Relaxed structures: RhAsS

In RhAsS, every S atom was replaced by Se or Te. Each began in the structure of RhAsS, and the atoms and the lattice relaxed within its symmetry.

RhAsS (Pca21), relaxed in r2SCAN (our DFT code):
{"group": "Pca2_1", "cell": {"a": 5.808, "b": 5.818, "c": 5.799}, "sites": [["As", "4a", 0.1145, 0.6339, 0.1143], ["Rh", "4a", 0.0001, 0.2469, 0.9997], ["S", "4a", 0.1133, 0.1366, 0.3872]]}

RhAsS (Pca21), relaxed in PBEsol (our DFT code):
{"group": "Pca2_1", "cell": {"a": 5.759, "b": 5.765, "c": 5.752}, "sites": [["As", "4a", 0.1165, 0.6329, 0.1156], ["Rh", "4a", 0.0028, 0.2436, 0.0002], ["S", "4a", 0.1143, 0.1349, 0.3853]]}

RhAsS (Pca21), relaxed in N12 (VASP):
{"group": "Pca2_1", "cell": {"a": 5.744, "b": 5.756, "c": 5.735}, "sites": [["As", "4a", 0.1155, 0.633, 0.1144], ["Rh", "4a", 0.0023, 0.2445, 0.0001], ["S", "4a", 0.1128, 0.1369, 0.3867]]}

RhAsSe (Pca21), relaxed in PBEsol (our DFT code):
{"group": "Pca2_1", "cell": {"a": 5.919, "b": 5.935, "c": 5.911}, "sites": [["As", "4a", 0.1204, 0.626, 0.1204], ["Rh", "4a", 0.0051, 0.7452, 0.4979], ["Se", "4a", 0.1177, 0.1345, 0.3829]]}

RhAsSe (Pca21), relaxed in N12 (VASP):
{"group": "Pca2_1", "cell": {"a": 5.906, "b": 5.926, "c": 5.896}, "sites": [["As", "4a", 0.1197, 0.626, 0.1196], ["Rh", "4a", 0.0055, 0.7445, 0.4976], ["Se", "4a", 0.1166, 0.1361, 0.3839]]}

RhAsTe (Pca21), relaxed in PBEsol (our DFT code):
{"group": "Pca2_1", "cell": {"a": 6.152, "b": 6.16, "c": 6.154}, "sites": [["As", "4a", 0.1268, 0.6184, 0.1264], ["Rh", "4a", 0.011, 0.7353, 0.4954], ["Te", "4a", 0.1197, 0.1351, 0.3794]]}

RhAsTe (Pca21), relaxed in N12 (VASP):
{"group": "Pca2_1", "cell": {"a": 6.127, "b": 6.134, "c": 6.127}, "sites": [["As", "4a", 0.1265, 0.6186, 0.1261], ["Rh", "4a", 0.0115, 0.7348, 0.495], ["Te", "4a", 0.1191, 0.1359, 0.38]]}

RhAsSe (Pca21), held on the lattice of RhAsS, relaxed in r2SCAN (our DFT code):
{"group": "Pca2_1", "cell": {"a": 5.808, "b": 5.818, "c": 5.8}, "sites": [["As", "4a", 0.1195, 0.6269, 0.1197], ["Rh", "4a", 0.0053, 0.7453, 0.4979], ["Se", "4a", 0.1173, 0.1349, 0.3836]]}

RhAsSe (Pca21), held on the lattice of RhAsS, relaxed in PBEsol (our DFT code):
{"group": "Pca2_1", "cell": {"a": 5.759, "b": 5.765, "c": 5.752}, "sites": [["As", "4a", 0.1213, 0.6258, 0.121], ["Rh", "4a", 0.004, 0.7471, 0.498], ["Se", "4a", 0.1181, 0.1338, 0.3822]]}

RhAsSe (Pca21), held on the lattice of RhAsS, relaxed in N12 (VASP):
{"group": "Pca2_1", "cell": {"a": 5.744, "b": 5.756, "c": 5.735}, "sites": [["As", "4a", 0.1211, 0.6255, 0.1205], ["Rh", "4a", 0.0042, 0.7468, 0.4977], ["Se", "4a", 0.1172, 0.135, 0.383]]}
